Computed properties of Na2PdS2 (Cmc21)

The starting structure is Materials Project mp-10223.

How was it computed?
Structure relaxed by PBEsol in the program VASP. Also run on that structure: the hybrid HSE06 (VASP). Relaxed separately: the machine-learned potential PET-OMat-S and r2SCAN (VASP).

Computing times, on virtual CPUs of a shared Intel Xeon server
Method | k-points | One run
PBEsol (VASP) | 8×8×3 | not given
r2SCAN (VASP) | 8×8×3 | not given
HSE06 (VASP) | 5×5×2 | not given
DD-RSH-CAM (VASP) | 5×5×2 | not given
PET-OMat-S | n/a | under 1 s on 1 CPU
PBEsol+DMFT (w2dynamics) | 10×10×4 | 10 min on 8 CPUs
One run is the wall time to compute the 10-atom cell from scratch, at fixed geometry with those k-points, plus any analysis of its bands, orbitals and charges, which differs between methods. One run of DD-RSH-CAM (VASP) leaves out the run for its permittivity. DMFT's k-points and times are for primitive cells, which can have fewer atoms, and one run covers its bands and all the iterations of its loop.

The formation energy's elemental references include the S8 molecule.

Where are the atoms?
data_Na2PdS2
_symmetry_space_group_name_H-M 'Cmc21'
_symmetry_Int_Tables_number 36
_cell_length_a 3.536
_cell_length_b 10.319
_cell_length_c 10.811
_cell_angle_alpha 90
_cell_angle_beta 90
_cell_angle_gamma 90
loop_
_atom_site_label
_atom_site_fract_x
_atom_site_fract_y
_atom_site_fract_z
Na1 0 0.07 0.9999
Na2 0 0.6704 0.2874
S1 0 0.0501 0.7416
S2 0 0.2171 0.5057
Pd1 0 0.3656 0.1246

What does the calculation predict?
Band gap (eV): PBEsol gives 0.92, HSE06 gives 2.08, r2SCAN gives 1.19
Formation energy (eV/atom): PBEsol gives −0.861, PET-OMat-S gives −0.858
Volume per atom (Å³): PBEsol gives 19.73, PET-OMat-S gives 20.52, r2SCAN gives 19.82
Bulk modulus (GPa): PBEsol gives 42, PET-OMat-S gives 39
Harmonic-mean electron mass (m_e): PBEsol gives 0.651
Harmonic-mean hole mass (m_e): PBEsol gives 1.72
Shear modulus (GPa): PBEsol gives 17, PET-OMat-S gives 15

In PBEsol the gap is indirect; the valence edge is mainly S p and Pd d; the conduction edge is mainly Pd d and S p. Dynamical mean-field theory (PBEsol+DMFT in w2dynamics; U = 5.1 eV and J = 0.7 eV on Pd d; a static U of 3 eV on S p) describes the paramagnet at 600 K. Such results depend on U and J, and a gap is typically 0.6 eV off. The paramagnet is an insulator, whose states are 35% Pd d just below the gap and 33% just above. It has a gap of about 1.5 eV and no large unscreened d moment.

What is known of its stability?
At 0 K, PBEsol finds no imaginary vibration at the zone centre.